Relaxed structures: V2O3

In V2O3, the spins of the V atoms were started parallel, alternating in sign from one plane of V to the next, or absent. The atoms, the lattice and the sizes of the moments relaxed in each state.

V2O3 (R-3c), spins ferromagnetic, relaxed in PBE (VASP):
{"group": "R-3c", "cell": {"a": 4.859, "c": 14.331}, "sites": [["O", "18e", 0, 0.3243, 0.75], ["V", "12c", 0, 0, 0.1595]]}

V2O3 (R-3c), spins ferromagnetic, relaxed in PBE+U (GPAW) (doubtful):
{"group": "R-3c", "cell": {"a": 5.156, "c": 14.075}, "sites": [["O", "18e", 0, 0.3026, 0.25], ["V", "12c", 0, 0, 0.1486]]}

V2O3 (started in R-3c), spins alternating (10-10) planes, relaxed in PBE (VASP):
{"group": "C2/c", "cell": {"a": 8.533, "b": 4.903, "c": 5.577, "beta": 121.75}, "sites": [["O", "4e", 0, 0.4244, 0.75], ["O", "8f", 0.1578, 0.0895, 0.2542], ["V", "8f", 0.0918, 0.255, 0.5287]]}

V2O3 (R-3c), no spin, relaxed in PBE (VASP):
{"group": "R-3c", "cell": {"a": 4.811, "c": 14.384}, "sites": [["O", "18e", 0, 0.328, 0.25], ["V", "12c", 0, 0, 0.1602]]}

V2O3 (R-3c), no spin, relaxed in PBE+U (GPAW):
{"group": "R-3c", "cell": {"a": 4.835, "c": 14.713}, "sites": [["O", "18e", 0, 0.3212, 0.25], ["V", "12c", 0, 0, 0.1591]]}
